Computed properties of HfGeTi2Se8 (Pmm2)

HfGeTi2Se8 was derived from HfZrTi2O8 (Pmm2; itself made from HfO2 by substitution) by replacing Zr by Ge, then replacing O by Se.

The geometry is from r2SCAN+rVV10 (our DFT code, 500 eV cutoff) under symmetry constraints. Single-point runs followed with optB86b-vdW (VASP). Values from rVV10 (our DFT code) follow a separate relaxation.

Computing times, on virtual CPUs of a shared Intel Xeon (Granite Rapids) server
Method | k-points | One run
r2SCAN+rVV10 (our DFT code) | 7×8×2 | 3.1 min on 4 CPUs
r2SCAN+rVV10 (VASP) | 7×8×2 | not given
rVV10 (our DFT code) | 7×8×2 | 3.8 min on 2 CPUs
optB86b-vdW (VASP) | 7×8×2 | not given
r2SCAN (VASP) | 7×8×2 | not given
One run is the wall time to compute the 12-atom cell from scratch, at fixed geometry with those k-points, plus any analysis of its bands, orbitals and charges, which differs between methods.

A machine-learned potential finds that this structure, once disturbed, distorts and gains at least 11 meV per atom. The density of states is a broadened average over interpolated bands, and can be 20% or more from the value at the Fermi level itself.

Orthorhombic, Pmm2 (No. 25), with a = 3.597 Å, b = 5.154 Å, c = 15.800 Å
Se 1c (1/2, 0, 0.6795), 1b (0, 1/2, 0.5836), 1b (0, 1/2, 0.8112), 1c (1/2, 0, 0.9392), 1c (1/2, 0, 0.1659), 1b (0, 1/2, 0.0770), 1b (0, 1/2, 0.3060), 1c (1/2, 0, 0.4344)
Ti 1d (1/2, 1/2, 0.7089), 1a (0, 0, 0.0431)
Ge 1d (1/2, 1/2, 0.2052)
Hf 1a (0, 0, 0.5460)

Property | r2SCAN+rVV10 | rVV10 | optB86b-vdW
Formation energy (eV/atom) | −0.938 | −0.756 | n/a
Volume per atom (Å³) | 24.41 | 25.25 | n/a
Density of states within 0.4 eV of E_F (states/eV per atom) | 0.22 | 0.37 | 0.32

It has no band gap in r2SCAN+rVV10, and the states at the Fermi level are mainly Se p and Ti d.